Relaxed structures: CoO2

Sheets with different numbers of (0001) layers were taken from layered CoO2, stacked as in the bulk. Each sheet stands free in vacuum, and its atoms and in-plane lattice relaxed.

A sheet of CoO2 (P-3m1), 5 layers, spin-polarized, relaxed in PBE+D3(BJ) (GPAW):
15
Lattice="2.8128 0 0 -1.4064 2.4359 0 0 0 32.1294" pbc="T T F"
O 1.406 0.812 6.251
Co 0 0 7.195
O 0 1.624 8.136
O 1.406 0.812 10.695
Co 0 0 11.635
O 0 1.624 12.575
O 1.406 0.812 15.124
Co 0 0 16.065
O 0 1.624 17.005
O 1.406 0.812 19.554
Co 0 0 20.494
O 0 1.624 21.435
O 1.406 0.812 23.994
Co 0 0 24.935
O 0 1.624 25.879
